Relaxed structures: VCrGaC

Superlattices of VCrGaC and VCrSnC were built with (0001) interfaces. Each has n planes of Ga and then n of Sn, and n was varied. Each stands free: its atoms and lattice relaxed, so the two kinds of layer share one in-plane lattice. The two pure crystals are given unstrained, in the same structure.

V2Cr2GaSnC2 (P3m1), 1 + 1 superlattice, spin-polarized, relaxed in r2SCAN (VASP) (doubtful):
{"group": "P3m1", "cell": {"a": 3.017, "c": 12.88}, "sites": [["C", "1b", "1/3", "2/3", 0.4037], ["C", "1b", "1/3", "2/3", 0.9191], ["Cr", "1a", 0, 0, 0.3203], ["Cr", "1c", "2/3", "1/3", 0.4868], ["Ga", "1c", "2/3", "1/3", 0.1632], ["Sn", "1a", 0, 0, 0.6619], ["V", "1a", 0, 0, 0.0011], ["V", "1c", "2/3", "1/3", 0.8369]]}

V2Cr2GaSnC2 (P-3m1), 2 + 2 superlattice, spin-polarized, relaxed in r2SCAN (VASP) (doubtful):
{"group": "P-3m1", "cell": {"a": 3.022, "c": 25.708}, "sites": [["C", "1a", 0, 0, 0], ["C", "1b", 0, 0, 0.5], ["C", "2c", 0, 0, 0.2578], ["Cr", "2d", "1/3", "2/3", 0.2995], ["Cr", "2d", "1/3", "2/3", 0.7839], ["Ga", "2d", "1/3", "2/3", 0.6218], ["Sn", "2d", "1/3", "2/3", 0.1284], ["V", "2d", "1/3", "2/3", 0.4593], ["V", "2d", "1/3", "2/3", 0.959]]}

VCrSnC (P-3m1), spin-polarized, relaxed in r2SCAN (VASP) (doubtful):
{"group": "P-3m1", "cell": {"a": 3.1, "c": 13.056}, "sites": [["C", "1a", 0, 0, 0], ["C", "1b", 0, 0, 0.5], ["Cr", "2d", "1/3", "2/3", 0.9193], ["Sn", "2d", "1/3", "2/3", 0.252], ["V", "2d", "1/3", "2/3", 0.577]]}
